Crystal record: Sr2MnMgO2Se2 (Cm)

Sr2MnMgO2Se2 was derived from Sr2MnZnO2S2 (P3m1) by replacing S by Se, then replacing Zn by Mg.

Method
We optimised the atoms and lattice with plane-wave r2SCAN, keeping the symmetry. For comparison we relaxed it with the hybrid HSE06 and PBEsol.

Computing times, on virtual CPUs of a shared AMD EPYC server
Method | k-points | One run
r2SCAN | 7×4×3 | 2.3 min on 2 CPUs
PBEsol | 7×4×3 | 81 s on 2 CPUs
HSE06 | 3×2×1 | 51 s on 2 CPUs
HSEsol | 4×2×2 | 1.7 min on 2 CPUs
PBEsol+DMFT (w2dynamics) | 10×10×4 | not given
One run is the wall time to compute the 16-atom cell from scratch, at fixed geometry with those k-points, plus any analysis of its bands, orbitals and charges, which differs between methods. Semilocal runs correct the energies, forces and stresses of HSE06 and HSEsol for a coarse k-mesh, and a single run's time leaves them out. DMFT's k-points and times are for primitive cells, which can have fewer atoms, and one run covers its bands and all the iterations of its loop.

The relaxed crystal lies within 0.1 Å of the higher symmetry P3m1. In a test of crystals so near a higher symmetry, about one in twenty had stopped over 1 meV per atom short of its minimum. The formation energy's elemental references include antiferromagnetic fcc Mn. The HSE06 k-mesh is coarse, which can put its gap about 0.1 eV off. Bulk Sr2MnMgO2Se2 was computed with one antiparallel order, which can lower its symmetry. At its relaxed geometry under PBEsol, the parallel order ends about 205 meV per magnetic atom higher, and no other order was tried.

Properties
Property | Method and value
Band gap (eV) | r2SCAN gives 2.42, HSE06 gives 3.16, PBEsol gives 1.26
Formation energy (eV/atom) | r2SCAN gives −2.242, HSE06 gives −2.142, PBEsol gives −1.924
Volume per atom (Å³) | r2SCAN gives 21.51, HSE06 gives 21.68, PBEsol gives 20.78
Bulk modulus (GPa) | PBEsol gives 59
Shear modulus (GPa) | PBEsol gives 27

In r2SCAN the conduction edge is mainly Mn d. Dynamical mean-field theory (PBEsol+DMFT in w2dynamics; U = 6.8 eV and J = 0.76 eV on Mn d; a static U of 8 eV on O p and 3 eV on Se p) describes the paramagnet at 600 K. Such results depend on U and J, and a gap is typically 0.6 eV off. The paramagnet is an insulator, whose gap is set by a wide band with few states. It has a gap of about 2.8 eV and unscreened d moments of up to 4.8 μB.

Stability
At 0 K, r2SCAN finds no imaginary vibration at the zone centre.

Structure
The crystal is monoclinic (Cm). Its 16-atom cell in extended XYZ format, in Å:
16
Lattice="4.072 0 0 0 7.0474 0.0049 0 0.0085 11.9954" pbc="T T T"
O 2.036 1.179 0.764
O 2.036 1.176 6.759
O 0 4.703 0.767
O 0 4.699 6.762
Se 0 0.003 3.72
Se 0 2.362 9.66
Se 2.036 3.527 3.723
Se 2.036 5.885 9.663
Mn 2.036 1.167 8.673
Mn 0 4.691 8.675
Mg 2.036 1.178 2.656
Mg 0 4.702 2.658
Sr 0 0.014 11.982
Sr 0 2.352 6.047
Sr 2.036 3.538 11.985
Sr 2.036 5.876 6.049